Trigonal Cu6MnO8 from first principles

Cu6MnO8 was modelled from Ni6MnO8 (Fm-3m) by replacing Ni by Cu.

Method
The geometry is from PBE (Quantum ESPRESSO, 45 Ry cutoff) under symmetry constraints. Values from the machine-learned potential MACE-MPA-0 follow a separate relaxation.

Computing times, on virtual CPUs of a shared server
Method | k-points | One run
PBE (Quantum ESPRESSO) | 6×6×6 | 2.3 min on 16 CPUs
MACE-MPA-0 | n/a | under 1 s on 1 CPU
One run is the wall time to compute the 15-atom cell from scratch, at fixed geometry with those k-points, plus any analysis of its bands, orbitals and charges, which differs between methods.

A machine-learned potential finds that this structure, once disturbed, distorts and gains at least 57 meV per atom. The density of states is a broadened average over interpolated bands, and can be 20% or more from the value at the Fermi level itself. PBE often misses the gap of magnetic compounds like this one. The formation energy's elemental references include antiferromagnetic fcc Mn. Bulk Cu6MnO8 was computed with one antiparallel order, which can lower its symmetry. At its relaxed geometry under PBE, the parallel order ends within 15 meV per magnetic atom, so the true order is left open.

Structure
The crystal is trigonal (R-3m). Its primitive cell in extended XYZ format, in Å:
15
Lattice="3.0663 -1.7703 4.7215 0 3.5407 4.7215 -3.0663 -1.7703 4.7215" pbc="T T T"
O -1.757 1.015 8.256
O 1.757 1.015 8.256
O -1.757 -1.015 5.908
O 0 2.029 5.908
O 0 -2.029 8.256
O 1.757 -1.015 5.908
O 0 0 3.941
O 0 0 10.223
Mn 0 0 0
Cu 1.533 -0.885 2.361
Cu -1.533 -0.885 2.361
Cu 1.533 0.885 4.721
Cu 0 1.77 2.361
Cu 0 -1.77 4.721
Cu -1.533 0.885 4.721

Stability
At 0 K, MACE-MPA-0 finds it unstable, with imaginary vibration at the zone centre (down to 136i cm⁻¹).

Properties
Property | PBE | MACE-MPA-0
Formation energy (eV/atom) | −0.686 | n/a
Spin moment per atom (μB) | 0.19 | n/a
Volume per atom (Å³) | 10.25 | 10.12
Density of states within 0.4 eV of E_F (states/eV per atom) | 0.51 | n/a

It has no band gap in PBE, and the states at the Fermi level are mainly Cu d and O p. Local-orbital PBE in the program CP2K has no result, as it didn't converge within the allowed steps.